Relaxed structures: SnSe

In SnSe at 2 GPa, every Sn atom was replaced by Ge or Pb. Each began in the structure of SnSe, and the atoms and the lattice relaxed at 2 GPa within its symmetry.

SnSe (I4/mmm), at 2 GPa, relaxed in r2SCAN+rVV10 (our DFT code):
{"group": "I4/mmm", "cell": {"a": 4.168, "c": 12.368}, "sites": [["Se", "4e", 0, 0, 0.3552], ["Sn", "4e", 0, 0, 0.1353]]}

SnSe (I4/mmm), at 2 GPa, relaxed in rVV10 (our DFT code):
{"group": "I4/mmm", "cell": {"a": 4.26, "c": 12.478}, "sites": [["Se", "4e", 0, 0, 0.3584], ["Sn", "4e", 0, 0, 0.1362]]}

SnSe (I4/mmm), at 2 GPa, relaxed in optB88-vdW (VASP):
{"group": "I4/mmm", "cell": {"a": 4.222, "c": 12.427}, "sites": [["Se", "4e", 0, 0, 0.3576], ["Sn", "4e", 0, 0, 0.1359]]}

SnSe (I4/mmm), at 2 GPa, relaxed in LDA (SIESTA):
{"group": "I4/mmm", "cell": {"a": 4.151, "c": 12.149}, "sites": [["Se", "4e", 0, 0, 0.3599], ["Sn", "4e", 0, 0, 0.1328]]}

GeSe (I4/mmm), at 2 GPa, relaxed in r2SCAN+rVV10 (our DFT code):
{"group": "I4/mmm", "cell": {"a": 3.929, "c": 11.471}, "sites": [["Ge", "4e", 0, 0, 0.1358], ["Se", "4e", 0, 0, 0.3555]]}

GeSe (I4/mmm), at 2 GPa, relaxed in rVV10 (our DFT code):
{"group": "I4/mmm", "cell": {"a": 4.038, "c": 11.684}, "sites": [["Ge", "4e", 0, 0, 0.1379], ["Se", "4e", 0, 0, 0.3574]]}

GeSe (I4/mmm), at 2 GPa, relaxed in optB88-vdW (VASP):
{"group": "I4/mmm", "cell": {"a": 4.004, "c": 11.622}, "sites": [["Ge", "4e", 0, 0, 0.1365], ["Se", "4e", 0, 0, 0.3571]]}

GeSe (I4/mmm), at 2 GPa, relaxed in LDA (SIESTA):
{"group": "I4/mmm", "cell": {"a": 3.908, "c": 11.324}, "sites": [["Ge", "4e", 0, 0, 0.1295], ["Se", "4e", 0, 0, 0.3583]]}

PbSe (I4/mmm), at 2 GPa, relaxed in r2SCAN+rVV10 (our DFT code):
{"group": "I4/mmm", "cell": {"a": 4.291, "c": 12.658}, "sites": [["Pb", "4e", 0, 0, 0.1378], ["Se", "4e", 0, 0, 0.3576]]}

PbSe (I4/mmm), at 2 GPa, relaxed in rVV10 (our DFT code):
{"group": "I4/mmm", "cell": {"a": 4.36, "c": 12.719}, "sites": [["Pb", "4e", 0, 0, 0.1381], ["Se", "4e", 0, 0, 0.3617]]}

PbSe (I4/mmm), at 2 GPa, relaxed in optB88-vdW (VASP):
{"group": "I4/mmm", "cell": {"a": 4.328, "c": 12.693}, "sites": [["Pb", "4e", 0, 0, 0.1381], ["Se", "4e", 0, 0, 0.3607]]}

PbSe (I4/mmm), at 2 GPa, relaxed in LDA (SIESTA):
{"group": "I4/mmm", "cell": {"a": 4.259, "c": 12.411}, "sites": [["Pb", "4e", 0, 0, 0.136], ["Se", "4e", 0, 0, 0.3623]]}
